Relaxed structures: HfAl3

The amount of Nb in HfAl3 was varied, by putting it in place of one Hf atom in cells of 32 and 16 atoms. In each cell the atoms and the lattice relaxed.

Nb substituting for Hf in HfAl3 (I4/mmm), 12.5% Nb, relaxed in r2SCAN (VASP):
32
Lattice="-7.9192 0.0001 0.0001 -0.0001 7.9192 -0.0001 1.9799 1.9799 -8.5082" pbc="T T T"
Al -3.957 1.981 -8.506
Al -0.002 1.984 -8.507
Al -5.938 3.962 -8.506
Al -1.981 3.972 -8.497
Al -3.948 5.938 -8.497
Al -0.012 5.936 -8.498
Al -5.936 7.917 -8.507
Al -1.983 7.907 -8.498
Hf -5.939 1.98 -6.472
Hf -1.978 1.98 -6.476
Hf -5.94 5.941 -6.476
Nb -1.977 5.942 -6.484
Al -3.941 3.978 -6.378
Al -0.017 3.977 -6.376
Al -3.942 7.902 -6.376
Al -0.017 7.903 -6.373
Al -3.958 1.98 -4.263
Al -0.004 1.981 -4.262
Al -5.939 3.962 -4.263
Al -1.978 3.97 -4.261
Al -3.95 5.941 -4.261
Al -0.011 5.939 -4.26
Al -5.938 7.915 -4.262
Al -1.98 7.908 -4.26
Al -5.94 1.98 -2.13
Al -1.981 1.98 -2.117
Hf -3.959 3.96 -2.051
Al -5.939 5.938 -2.117
Al -1.981 5.938 -2.108
Hf -0.002 3.96 -2.042
Hf -3.96 7.917 -2.042
Hf -0.002 7.917 -2.035

Nb substituting for Hf in HfAl3 (I4/mmm), 12.5% Nb, relaxed in PBEsol (GPAW):
32
Lattice="-7.9182 0.0001 0.0003 -0.0001 7.9182 -0.0003 1.9799 1.9799 -8.52" pbc="T T T"
Al -3.956 1.981 -8.517
Al -0.003 1.983 -8.519
Al -5.937 3.962 -8.517
Al -1.98 3.973 -8.509
Al -3.945 5.938 -8.509
Al -0.013 5.936 -8.51
Al -5.935 7.916 -8.519
Al -1.983 7.905 -8.51
Hf -5.938 1.98 -6.477
Hf -1.978 1.98 -6.482
Hf -5.939 5.941 -6.482
Nb -1.977 5.941 -6.49
Al -3.939 3.979 -6.391
Al -0.019 3.978 -6.389
Al -3.94 7.9 -6.389
Al -0.018 7.9 -6.386
Al -3.957 1.98 -4.269
Al -0.004 1.981 -4.268
Al -5.939 3.961 -4.269
Al -1.978 3.97 -4.268
Al -3.948 5.941 -4.268
Al -0.012 5.939 -4.267
Al -5.937 7.914 -4.268
Al -1.979 7.906 -4.267
Al -5.939 1.98 -2.128
Al -1.981 1.98 -2.117
Hf -3.959 3.959 -2.058
Al -5.938 5.938 -2.117
Al -1.981 5.938 -2.109
Hf -0.002 3.959 -2.047
Hf -3.959 7.916 -2.047
Hf -0.002 7.917 -2.041

Nb substituting for Hf in HfAl3 (I4/mmm), 25% Nb, relaxed in r2SCAN (VASP):
16
Lattice="-3.9486 3.9486 0 -3.9487 -3.9487 0 1.9743 1.9743 8.4792" pbc="T T T"
Al -3.951 -1.984 0.011
Al -5.933 -0.003 0.011
Al -1.964 0.003 0.011
Al -3.946 1.984 0.011
Hf -3.949 0 2.027
Nb 0 0 2.026
Al -1.974 -1.974 2.129
Al -1.974 1.974 2.124
Al -1.966 0.003 4.225
Al -3.946 1.983 4.225
Al -0.003 1.966 4.225
Al -1.983 3.946 4.225
Hf -1.974 -1.974 6.431
Al -3.949 0 6.383
Al 0 0 6.379
Hf -1.974 1.974 6.432

Nb substituting for Hf in HfAl3 (I4/mmm), 25% Nb, relaxed in PBEsol (GPAW):
16
Lattice="-3.9477 3.9477 0 -3.9478 -3.9478 0 1.9739 1.9739 8.4888" pbc="T T T"
Al -3.95 -1.985 0.013
Al -5.933 -0.003 0.013
Al -1.963 0.002 0.013
Al -3.945 1.985 0.013
Hf -3.948 0 2.033
Nb 0 0 2.032
Al -1.974 -1.974 2.127
Al -1.974 1.974 2.123
Al -1.965 0.002 4.229
Al -3.945 1.983 4.229
Al -0.002 1.965 4.229
Al -1.983 3.945 4.229
Hf -1.974 -1.974 6.435
Al -3.948 0 6.389
Al 0 0 6.387
Hf -1.974 1.974 6.438
